Relaxed structures: B7N5P2

Biaxial strain was applied to B7N5P2 in the (11-20) plane. Positive strain is tensile. Indices refer to the conventional cell of the ordered crystal (R3m). The atoms and the rest of the lattice relaxed, so that the only stress is the imposed one.

B7N5P2 (R3m), -1.5% biaxial strain in the (11-20) plane, relaxed in r2SCAN (VASP):
{"group": "Cm", "cell": {"a": 4.682, "b": 2.759, "c": 15.8, "beta": 95.67}, "sites": [["B", "2a", 0.0793, 0.5, 0.7401], ["B", "2a", 0.1442, 0, 0.4348], ["B", "2a", 0.2088, 0.5, 0.1283], ["B", "2a", 0.2888, 0, 0.8694], ["B", "2a", 0.3564, 0.5, 0.5642], ["B", "2a", 0.4215, 0, 0.2578], ["B", "2a", 0.4987, 0.5, 0.9988], ["N", "2a", 0.1775, 0.5, 0.0306], ["N", "2a", 0.2575, 0, 0.7715], ["N", "2a", 0.322, 0.5, 0.4654], ["N", "2a", 0.3873, 0, 0.1597], ["N", "2a", 0.4675, 0.5, 0.9011], ["P", "2a", 0.0377, 0.5, 0.6169], ["P", "2a", 0.1028, 0, 0.3114]]}

B7N5P2 (R3m), -1.5% biaxial strain in the (11-20) plane, relaxed in PBEsol (VASP):
{"group": "Cm", "cell": {"a": 4.636, "b": 2.732, "c": 15.885, "beta": 95.58}, "sites": [["B", "2a", 0.0815, 0.5, 0.7419], ["B", "2a", 0.1447, 0, 0.435], ["B", "2a", 0.2082, 0.5, 0.1275], ["B", "2a", 0.2902, 0, 0.8703], ["B", "2a", 0.3559, 0.5, 0.5624], ["B", "2a", 0.4194, 0, 0.2554], ["B", "2a", 0.4992, 0.5, 0.9988], ["N", "2a", 0.177, 0.5, 0.0302], ["N", "2a", 0.2588, 0, 0.7727], ["N", "2a", 0.3216, 0.5, 0.465], ["N", "2a", 0.3858, 0, 0.1586], ["N", "2a", 0.4679, 0.5, 0.9015], ["P", "2a", 0.0382, 0.5, 0.6188], ["P", "2a", 0.1017, 0, 0.3118]]}

B7N5P2 (R3m), -0.75% biaxial strain in the (11-20) plane, relaxed in r2SCAN (VASP):
{"group": "Cm", "cell": {"a": 4.717, "b": 2.752, "c": 15.92, "beta": 95.67}, "sites": [["B", "2a", 0.0794, 0.5, 0.7401], ["B", "2a", 0.1445, 0, 0.4348], ["B", "2a", 0.2092, 0.5, 0.1282], ["B", "2a", 0.2892, 0, 0.8694], ["B", "2a", 0.3557, 0.5, 0.5642], ["B", "2a", 0.4205, 0, 0.2578], ["B", "2a", 0.4991, 0.5, 0.9987], ["N", "2a", 0.1773, 0.5, 0.0307], ["N", "2a", 0.2573, 0, 0.7717], ["N", "2a", 0.3219, 0.5, 0.4655], ["N", "2a", 0.3871, 0, 0.1598], ["N", "2a", 0.4673, 0.5, 0.9012], ["P", "2a", 0.0382, 0.5, 0.6168], ["P", "2a", 0.1032, 0, 0.3112]]}

B7N5P2 (R3m), -0.75% biaxial strain in the (11-20) plane, relaxed in PBEsol (VASP):
{"group": "Cm", "cell": {"a": 4.671, "b": 2.724, "c": 16.006, "beta": 95.58}, "sites": [["B", "2a", 0.081, 0.5, 0.7421], ["B", "2a", 0.1447, 0, 0.4349], ["B", "2a", 0.2087, 0.5, 0.1274], ["B", "2a", 0.2901, 0, 0.8704], ["B", "2a", 0.3548, 0.5, 0.5623], ["B", "2a", 0.4189, 0, 0.2552], ["B", "2a", 0.4994, 0.5, 0.9988], ["N", "2a", 0.177, 0.5, 0.0303], ["N", "2a", 0.2583, 0, 0.7729], ["N", "2a", 0.3217, 0.5, 0.465], ["N", "2a", 0.3861, 0, 0.1586], ["N", "2a", 0.4676, 0.5, 0.9017], ["P", "2a", 0.0389, 0.5, 0.6187], ["P", "2a", 0.1028, 0, 0.3116]]}

B7N5P2 (R3m), +0.75% biaxial strain in the (11-20) plane, relaxed in r2SCAN (VASP):
{"group": "Cm", "cell": {"a": 4.788, "b": 2.735, "c": 16.161, "beta": 95.67}, "sites": [["B", "2a", 0.0824, 0.5, 0.7426], ["B", "2a", 0.1461, 0, 0.4359], ["B", "2a", 0.2094, 0.5, 0.1305], ["B", "2a", 0.2906, 0, 0.872], ["B", "2a", 0.3544, 0.5, 0.5652], ["B", "2a", 0.419, 0, 0.2596], ["B", "2a", 0.5, 0.5, 0.0013], ["N", "2a", 0.0332, 0, 0.0985], ["N", "2a", 0.1142, 0.5, 0.8403], ["N", "2a", 0.1783, 0, 0.5344], ["N", "2a", 0.2427, 0.5, 0.2279], ["N", "2a", 0.3238, 0, 0.9692], ["P", "2a", 0.3958, 0.5, 0.6892], ["P", "2a", 0.4602, 0, 0.3833]]}

B7N5P2 (R3m), +0.75% biaxial strain in the (11-20) plane, relaxed in PBEsol (VASP):
{"group": "Cm", "cell": {"a": 4.742, "b": 2.71, "c": 16.248, "beta": 95.58}, "sites": [["B", "2a", 0.0002, 0, 0.0013], ["B", "2a", 0.0824, 0.5, 0.7451], ["B", "2a", 0.1467, 0, 0.4378], ["B", "2a", 0.2097, 0.5, 0.1295], ["B", "2a", 0.2906, 0, 0.8728], ["B", "2a", 0.3547, 0.5, 0.565], ["B", "2a", 0.4193, 0, 0.2577], ["N", "2a", 0.0331, 0, 0.098], ["N", "2a", 0.114, 0.5, 0.8414], ["N", "2a", 0.1783, 0, 0.5348], ["N", "2a", 0.2427, 0.5, 0.2267], ["N", "2a", 0.3235, 0, 0.9695], ["P", "2a", 0.3953, 0.5, 0.6889], ["P", "2a", 0.4597, 0, 0.3815]]}

B7N5P2 (R3m), +1.5% biaxial strain in the (11-20) plane, relaxed in r2SCAN (VASP):
{"group": "Cm", "cell": {"a": 4.824, "b": 2.729, "c": 16.281, "beta": 95.67}, "sites": [["B", "2a", 0.0835, 0.5, 0.7428], ["B", "2a", 0.1466, 0, 0.4359], ["B", "2a", 0.2084, 0.5, 0.1305], ["B", "2a", 0.2904, 0, 0.8722], ["B", "2a", 0.3539, 0.5, 0.5651], ["B", "2a", 0.4179, 0, 0.2595], ["B", "2a", 0.4993, 0.5, 0.0014], ["N", "2a", 0.0335, 0, 0.0983], ["N", "2a", 0.1152, 0.5, 0.8403], ["N", "2a", 0.1787, 0, 0.5343], ["N", "2a", 0.2427, 0.5, 0.2277], ["N", "2a", 0.3244, 0, 0.9691], ["P", "2a", 0.3958, 0.5, 0.6895], ["P", "2a", 0.4597, 0, 0.3835]]}

B7N5P2 (R3m), +1.5% biaxial strain in the (11-20) plane, relaxed in PBEsol (VASP):
{"group": "Cm", "cell": {"a": 4.777, "b": 2.701, "c": 16.369, "beta": 95.58}, "sites": [["B", "2a", 0.0838, 0.5, 0.7455], ["B", "2a", 0.1475, 0, 0.4378], ["B", "2a", 0.2091, 0.5, 0.1295], ["B", "2a", 0.2906, 0, 0.8731], ["B", "2a", 0.3541, 0.5, 0.5649], ["B", "2a", 0.4187, 0, 0.2575], ["B", "2a", 0.4998, 0.5, 0.0014], ["N", "2a", 0.0335, 0, 0.0978], ["N", "2a", 0.1146, 0.5, 0.8415], ["N", "2a", 0.1783, 0, 0.5347], ["N", "2a", 0.2429, 0.5, 0.2264], ["N", "2a", 0.3241, 0, 0.9695], ["P", "2a", 0.3944, 0.5, 0.689], ["P", "2a", 0.4585, 0, 0.3815]]}

B7N5P2 (R3m), +1.5% biaxial strain in the (11-20) plane, other dimensions held, relaxed in r2SCAN (VASP):
{"group": "Cm", "cell": {"a": 4.824, "b": 2.744, "c": 16.281, "beta": 95.67}, "sites": [["B", "2a", 0.083, 0.5, 0.7426], ["B", "2a", 0.1463, 0, 0.4358], ["B", "2a", 0.2088, 0.5, 0.1305], ["B", "2a", 0.2905, 0, 0.8721], ["B", "2a", 0.3542, 0.5, 0.5652], ["B", "2a", 0.4183, 0, 0.2596], ["B", "2a", 0.4996, 0.5, 0.0014], ["N", "2a", 0.0333, 0, 0.0984], ["N", "2a", 0.1148, 0.5, 0.8402], ["N", "2a", 0.1785, 0, 0.5343], ["N", "2a", 0.2426, 0.5, 0.2277], ["N", "2a", 0.3241, 0, 0.9691], ["P", "2a", 0.396, 0.5, 0.6896], ["P", "2a", 0.46, 0, 0.3836]]}

B7N5P2 (R3m), +1.5% biaxial strain in the (11-20) plane, other dimensions held, relaxed in PBEsol (VASP):
{"group": "Cm", "cell": {"a": 4.777, "b": 2.717, "c": 16.369, "beta": 95.58}, "sites": [["B", "2a", 0.0829, 0.5, 0.7452], ["B", "2a", 0.147, 0, 0.4377], ["B", "2a", 0.2094, 0.5, 0.1295], ["B", "2a", 0.2905, 0, 0.8729], ["B", "2a", 0.3544, 0.5, 0.565], ["B", "2a", 0.4189, 0, 0.2576], ["B", "2a", 0.5, 0.5, 0.0013], ["N", "2a", 0.0333, 0, 0.0978], ["N", "2a", 0.1143, 0.5, 0.8414], ["N", "2a", 0.1783, 0, 0.5347], ["N", "2a", 0.2428, 0.5, 0.2265], ["N", "2a", 0.3238, 0, 0.9694], ["P", "2a", 0.3951, 0.5, 0.6892], ["P", "2a", 0.4593, 0, 0.3817]]}
